Relaxed structures: Sr2CuZn7

In Sr2CuZn7, one Zn atom in 21 (site 4 of 5) was replaced by Li or Ni. All runs used one cell of 30 atoms, in which the atoms and the lattice relaxed.

Sr2CuZn7 (C222), relaxed in r2SCAN:
{"group": "C222", "cell": {"a": 6.183, "b": 6.212, "c": 10.28}, "sites": [["Cu", "2a", 0, 0, 0], ["Sr", "4k", 0.25, 0.25, 0.7543], ["Zn", "2b", 0, 0.5, 0], ["Zn", "2c", 0, 0.5, 0.5], ["Zn", "2d", 0, 0, 0.5], ["Zn", "4k", 0.25, 0.25, 0.1172], ["Zn", "4k", 0.25, 0.25, 0.37]]}

Sr2CuZn7 (C222), relaxed in PBEsol:
{"group": "C222", "cell": {"a": 6.123, "b": 6.144, "c": 10.222}, "sites": [["Cu", "2a", 0, 0, 0], ["Sr", "4k", 0.25, 0.25, 0.7546], ["Zn", "2b", 0, 0.5, 0], ["Zn", "2c", 0, 0.5, 0.5], ["Zn", "2d", 0, 0, 0.5], ["Zn", "4k", 0.25, 0.25, 0.1194], ["Zn", "4k", 0.25, 0.25, 0.3688]]}

Li substituting for Zn (site 4 of 5) in Sr2CuZn7 (C222), 1 in 21, relaxed in r2SCAN:
30
Lattice="4.3952 4.3955 0 -4.3452 8.7411 0 0 0 10.3763" pbc="T T T"
Zn -2.165 6.558 0.01
Cu 0.032 8.756 0.02
Zn 2.205 4.385 0.987
Zn -2.115 8.695 1.346
Zn 2.18 8.817 1.346
Sr 0.007 2.187 2.493
Sr -0.005 6.588 2.575
Sr 0.07 10.923 2.575
Zn 2.205 4.385 3.541
Zn -2.1 4.294 3.977
Zn -2.231 8.822 3.977
Zn 2.191 2.383 5.127
Zn 0.205 4.373 5.136
Zn 4.205 4.397 5.136
Zn 2.219 6.387 5.127
Zn -2.165 6.558 5.199
Zn 0.032 8.756 5.2
Zn 0.072 6.527 6.506
Zn -0.007 10.984 6.506
Li 0.007 2.187 6.555
Sr -2.164 4.378 7.762
Sr -2.166 8.738 7.762
Sr 2.205 4.385 7.982
Zn -0.036 6.628 9.071
Zn 0.101 10.884 9.071
Zn 0.007 2.187 9.413
Cu -0.131 4.505 10.37
Zn 2.072 6.739 10.372
Cu -4.199 8.611 10.37
Zn -2.007 10.773 10.372

Li substituting for Zn (site 4 of 5) in Sr2CuZn7 (C222), 1 in 21, relaxed in PBEsol:
30
Lattice="4.2775 4.2744 0 -4.349 8.6204 0 0 0 10.427" pbc="T T T"
Zn 2.126 4.284 1.016
Zn -2.133 8.537 1.396
Zn 2.036 8.653 1.396
Sr -0.013 2.147 2.443
Sr -0.049 6.444 2.637
Sr -0.048 10.745 2.637
Zn 2.126 4.284 3.59
Zn -2.112 4.242 3.948
Zn -2.262 8.673 3.948
Zn 2.005 2.281 5.177
Zn 0.121 4.164 5.181
Zn 4.131 4.405 5.181
Zn 2.247 6.288 5.177
Zn -2.187 6.457 5.211
Zn -0.049 8.595 5.211
Zn 0.056 6.359 6.467
Zn -0.153 10.83 6.467
Li -0.013 2.147 6.817
Sr -2.174 4.322 7.769
Sr -2.2 8.593 7.769
Sr 2.126 4.284 8.051
Zn -0.122 6.532 8.993
Zn 0.025 10.657 8.993
Zn -0.013 2.147 9.539
Cu -0.19 4.506 10.425
Zn -2.187 6.457 10.415
Zn 1.889 6.616 10.422
Cu -4.185 8.409 10.425
Cu -0.049 8.595 10.421
Zn -1.986 10.573 10.422

Ni substituting for Zn (site 4 of 5) in Sr2CuZn7 (C222), 1 in 21, relaxed in r2SCAN:
30
Lattice="4.393 4.3898 0 -4.3751 8.7619 0 0 0 10.1604" pbc="T T T"
Cu -0.041 4.512 0
Cu 0.065 13.024 0
Zn 2.199 4.387 1.136
Zn -2.151 8.729 1.234
Zn 2.175 8.806 1.234
Sr 0.003 2.192 2.364
Sr 0.021 6.55 2.573
Sr 0.003 10.985 2.573
Zn -2.166 4.351 3.801
Zn 2.199 4.387 3.759
Zn -2.203 8.795 3.801
Zn -0.023 0.249 5.141
Zn 1.938 2.22 5.143
Zn 0.029 4.135 5.141
Zn -2.185 6.573 5.068
Zn 2.461 6.553 5.143
Zn 0.012 8.768 5.071
Zn 0.093 6.498 6.245
Zn -0.069 11.038 6.245
Ni 0.003 2.192 6.645
Sr -2.151 4.353 7.615
Sr -2.218 8.792 7.615
Sr 2.199 4.387 7.705
Zn -0.049 6.631 8.832
Zn 0.072 10.904 8.832
Zn 0.003 2.192 9.059
Zn -2.185 6.573 10.137
Cu 0.012 8.768 10.14
Zn 2.064 6.634 10.157
Zn -2.04 10.902 10.157

Ni substituting for Zn (site 4 of 5) in Sr2CuZn7 (C222), 1 in 21, relaxed in PBEsol:
30
Lattice="4.3187 4.3171 0 -4.3351 8.6507 0 0 0 10.1704" pbc="T T T"
Cu -0.09 4.509 0.002
Zn 1.952 6.575 0
Zn -1.974 10.715 0
Cu 0.068 12.781 0.002
Zn 2.157 4.32 1.107
Zn -2.125 8.596 1.294
Zn 2.103 8.695 1.294
Sr -0.003 2.161 2.343
Sr 0 6.458 2.6
Sr -0.022 10.832 2.6
Zn 2.157 4.32 3.698
Zn -2.133 4.28 3.816
Zn -2.208 8.693 3.816
Zn -0.048 0.251 5.145
Zn 1.903 2.208 5.148
Zn 0.042 4.072 5.145
Zn 2.411 6.431 5.148
Zn -2.17 6.487 5.08
Zn -0.011 8.645 5.085
Zn 0.087 6.395 6.244
Zn -0.109 10.896 6.244
Ni -0.003 2.161 6.693
Sr -2.107 4.279 7.6
Sr -2.234 8.695 7.6
Sr 2.157 4.32 7.748
Zn -0.094 6.57 8.762
Zn 0.072 10.721 8.762
Zn -0.003 2.161 9.117
Zn -2.17 6.487 10.144
Cu -0.011 8.645 10.146
